Relaxed structures: In4GaP4As

In In4GaP4As, one P atom in 12 (next to 4 In) was replaced by Si, S or Se. All runs used one cell of 30 atoms, in which the atoms and the lattice relaxed.

In4GaP4As (I-4m2), relaxed in r2SCAN:
{"group": "I-4m2", "cell": {"a": 4.132, "c": 29.415}, "sites": [["As", "2d", 0, 0.5, 0.75], ["Ga", "2b", 0, 0, 0.5], ["In", "4e", 0, 0, 0.0942], ["In", "4e", 0, 0, 0.3041], ["P", "4f", 0, 0.5, 0.145], ["P", "4f", 0, 0.5, 0.5431]]}

In4GaP4As (I-4m2), relaxed in r2SCAN+D3(BJ):
{"group": "I-4m2", "cell": {"a": 4.113, "c": 29.285}, "sites": [["As", "2d", 0, 0.5, 0.75], ["Ga", "2b", 0, 0, 0.5], ["In", "4e", 0, 0, 0.0941], ["In", "4e", 0, 0, 0.3042], ["P", "4f", 0, 0.5, 0.145], ["P", "4f", 0, 0.5, 0.543]]}

Si substituting for P (next to 4 In) in In4GaP4As (I-4m2), 1 in 12, relaxed in r2SCAN:
30
Lattice="4.1257 4.1281 0 4.1168 -8.2474 0 -2.0628 -2.0641 -14.8361" pbc="T T T"
Ga 0 -4.121 -14.83
Ga 4.12 -4.122 -14.82
Ga -0.003 -0.004 -14.83
P -0.001 -2.063 -13.551
P 4.122 -6.188 -13.549
P 4.118 -2.056 -13.549
In 2.057 -6.186 -12.051
In 2.055 -2.056 -12.047
In 2.067 2.059 -12.047
P 2.063 -8.249 -10.547
P 2.051 -4.123 -10.547
P 2.061 0.001 -10.541
In 4.12 -4.122 -9.062
In 4.12 -8.237 -9.035
In 4.119 -0.007 -9.035
As 4.119 -6.164 -7.432
As -0.001 -2.063 -7.448
As 4.121 -2.08 -7.432
In 2.057 -6.186 -5.805
In 2.052 -2.059 -5.808
In 2.071 2.062 -5.808
P 2.066 -4.133 -4.3
P 6.174 -4.112 -4.3
Si 2.061 0.001 -4.306
In 4.12 -4.122 -2.783
In 0.011 -0.006 -2.781
In 4.112 0.008 -2.781
P 4.106 -6.184 -1.261
P 4.134 -2.061 -1.261
P 4.124 2.066 -1.25

Si substituting for P (next to 4 In) in In4GaP4As (I-4m2), 1 in 12, relaxed in PBEsol (doubtful: it relaxed to a cell whose proportions differ from the given one's by over 8%):
30
Lattice="4.1082 4.1109 0 4.0992 -8.213 0 -2.0541 -2.0555 -14.7691" pbc="T T T"
Ga 0.001 -4.103 -14.764
Ga 4.102 -4.105 -14.753
Ga -0.003 -0.005 -14.764
P 4.105 -6.163 -13.488
P -0.001 -2.054 -13.491
P 4.099 -2.047 -13.488
In 2.048 -6.16 -11.999
In 2.046 -2.047 -11.993
In 2.059 2.05 -11.993
P 2.056 -8.215 -10.502
P 2.041 -4.106 -10.502
P 2.053 0.001 -10.494
In 4.103 -8.201 -8.996
In 4.102 -4.105 -9.027
In 4.101 -0.009 -8.996
As 4.102 -6.137 -7.396
As -0.001 -2.054 -7.412
As 4.102 -2.073 -7.396
In 2.048 -6.16 -5.774
In 2.042 -2.053 -5.778
In 2.063 2.056 -5.778
P 2.055 -4.115 -4.278
P 6.149 -4.095 -4.278
Si 2.053 0.001 -4.284
In 4.102 -4.105 -2.771
In 0.009 -0.005 -2.767
In 4.096 0.008 -2.767
P 4.088 -6.158 -1.258
P 4.117 -2.052 -1.258
P 4.107 2.057 -1.246

S substituting for P (next to 4 In) in In4GaP4As (I-4m2), 1 in 12, relaxed in r2SCAN:
30
Lattice="4.1544 4.1477 0 4.1599 -8.3009 0 -2.0772 -2.0738 -14.7207" pbc="T T T"
Ga 4.157 -8.302 -14.703
Ga 4.158 -4.151 -14.711
Ga 0.005 -4.148 -14.703
P 4.158 -6.227 -13.456
P 0.001 -2.075 -13.454
P 4.158 -2.075 -13.456
In 2.081 -6.225 -11.959
In 6.236 -6.227 -11.961
In 2.08 -2.076 -11.961
P 2.078 -8.301 -10.46
P 2.084 -4.15 -10.46
P 2.078 -0.001 -10.463
In 4.16 -8.3 -8.985
In 4.158 -4.151 -8.969
In 4.156 -0.003 -8.985
As 4.14 -6.236 -7.366
As 0.001 -2.075 -7.372
As 4.176 -2.067 -7.366
In 2.081 -6.225 -5.756
In 6.23 -6.176 -5.815
In 2.086 -2.127 -5.815
P 6.242 -4.159 -4.259
P 2.074 -4.144 -4.259
S 2.078 -0.001 -4.255
In 4.158 -4.151 -2.761
In 4.109 -8.296 -2.709
In 4.208 -0.007 -2.709
P 4.166 -6.215 -1.256
P 4.15 -2.088 -1.256
P 4.155 2.073 -1.252

S substituting for P (next to 4 In) in In4GaP4As (I-4m2), 1 in 12, relaxed in PBEsol (doubtful: it relaxed to a cell whose proportions differ from the given one's by over 8%):
30
Lattice="4.1364 4.1289 0 4.1435 -8.265 0 -2.0682 -2.0645 -14.6526" pbc="T T T"
Ga 4.141 -8.266 -14.635
Ga 0.005 -4.13 -14.635
Ga 4.141 -4.134 -14.644
P 4.141 -6.2 -13.394
P 0.001 -2.066 -13.392
P 4.142 -2.068 -13.394
In 2.073 -6.198 -11.904
In 6.21 -6.2 -11.907
In 2.072 -2.068 -11.907
P 2.069 -8.264 -10.414
P 2.077 -4.132 -10.414
P 2.069 -0.001 -10.417
In 4.141 -4.134 -8.928
In -0.001 0 -8.947
In 4.14 -0.003 -8.947
As 4.122 -6.21 -7.333
As 0.001 -2.066 -7.339
As 4.16 -2.057 -7.333
In 6.203 -6.153 -5.784
In 2.079 -2.115 -5.784
In 2.073 -6.198 -5.725
P 2.067 -4.126 -4.237
P 6.215 -4.141 -4.237
S 2.069 -0.001 -4.233
In 4.095 -8.26 -2.698
In 4.141 -4.134 -2.747
In 4.187 -0.007 -2.698
P 4.149 -6.188 -1.249
P 4.133 -2.08 -1.249
P 4.138 2.063 -1.244

Se substituting for P (next to 4 In) in In4GaP4As (I-4m2), 1 in 12, relaxed in r2SCAN:
30
Lattice="4.1669 4.1625 0 4.1725 -8.3306 0 -2.0835 -2.0812 -14.743" pbc="T T T"
Ga 4.164 -8.337 -14.708
Ga 0.01 -4.158 -14.708
Ga 4.171 -4.166 -14.711
P 4.172 -6.252 -13.471
P 0.001 -2.082 -13.468
P 4.169 -2.081 -13.471
In 2.087 -6.247 -11.98
In 2.086 -2.084 -11.982
In 2.083 2.082 -11.982
P 2.089 -8.331 -10.484
P 2.086 -4.164 -10.484
P 2.084 -0.001 -10.49
In 4.179 -8.321 -9.014
In 4.171 -4.166 -9.005
In 4.162 -0.011 -9.014
As 4.138 -6.248 -7.395
As 0.001 -2.082 -7.417
As 4.203 -2.084 -7.395
In 6.247 -6.132 -5.877
In 2.095 -2.201 -5.877
In 2.087 -6.247 -5.76
P 2.093 -4.17 -4.262
P 6.249 -4.163 -4.262
Se 2.084 -0.001 -4.27
In 4.171 -4.166 -2.755
In 4.064 -8.326 -2.661
In 4.278 -0.007 -2.661
P 4.17 -6.229 -1.238
P 4.171 -2.104 -1.238
P 4.168 2.08 -1.222

Se substituting for P (next to 4 In) in In4GaP4As (I-4m2), 1 in 12, relaxed in PBEsol (doubtful: it relaxed to a cell whose proportions differ from the given one's by over 8%):
30
Lattice="4.1484 4.1423 0 4.1556 -8.2918 0 -2.0742 -2.0711 -14.6817" pbc="T T T"
Ga 4.153 -4.147 -14.651
Ga 4.147 -8.298 -14.648
Ga 0.011 -4.139 -14.648
P 4.154 -6.222 -13.414
P 0.001 -2.072 -13.411
P 4.152 -2.072 -13.414
In 2.079 -6.218 -11.929
In 2.077 -2.074 -11.932
In 2.074 2.072 -11.932
P 2.08 -8.292 -10.443
P 2.078 -4.144 -10.443
P 2.075 -0.001 -10.449
In 4.162 -8.283 -8.979
In 4.153 -4.147 -8.97
In 4.144 -0.012 -8.979
As 4.117 -6.219 -7.366
As 0.001 -2.072 -7.389
As 4.189 -2.075 -7.366
In 6.219 -6.105 -5.85
In 2.087 -2.189 -5.85
In 2.079 -6.218 -5.73
Se 2.075 -0.001 -4.251
P 2.085 -4.15 -4.241
P 6.221 -4.144 -4.241
In 4.05 -8.287 -2.652
In 4.153 -4.147 -2.744
In 4.256 -0.007 -2.652
P 4.153 -6.199 -1.231
P 4.154 -2.095 -1.231
P 4.15 2.07 -1.213

Se substituting for P (next to 4 In) in In4GaP4As (I-4m2), 1 in 12, relaxed in r2SCAN+D3(BJ):
30
Lattice="4.1468 4.1466 0 4.1524 -8.2988 0 -2.0734 -2.0733 -14.6502" pbc="T T T"
Ga 4.145 -8.305 -14.615
Ga 4.151 -4.15 -14.618
Ga 0.009 -4.143 -14.615
P 4.152 -6.228 -13.391
P 0.001 -2.074 -13.388
P 4.149 -2.072 -13.391
In 2.077 -6.224 -11.908
In 2.075 -2.075 -11.91
In 2.073 2.074 -11.91
P 2.078 -8.3 -10.422
P 2.076 -4.148 -10.422
P 2.074 -0.001 -10.427
In 4.158 -8.289 -8.959
In 4.143 -0.011 -8.959
In 4.151 -4.15 -8.95
As 0.001 -2.074 -7.371
As 4.117 -6.225 -7.348
As 4.184 -2.076 -7.348
In 6.216 -6.11 -5.836
In 2.085 -2.191 -5.836
In 2.077 -6.224 -5.72
P 2.083 -4.153 -4.232
P 6.218 -4.147 -4.232
Se 2.074 -0.001 -4.239
In 4.151 -4.15 -2.732
In 4.043 -8.294 -2.639
In 4.258 -0.007 -2.639
P 4.151 -6.205 -1.228
P 4.15 -2.096 -1.228
P 4.148 2.072 -1.212
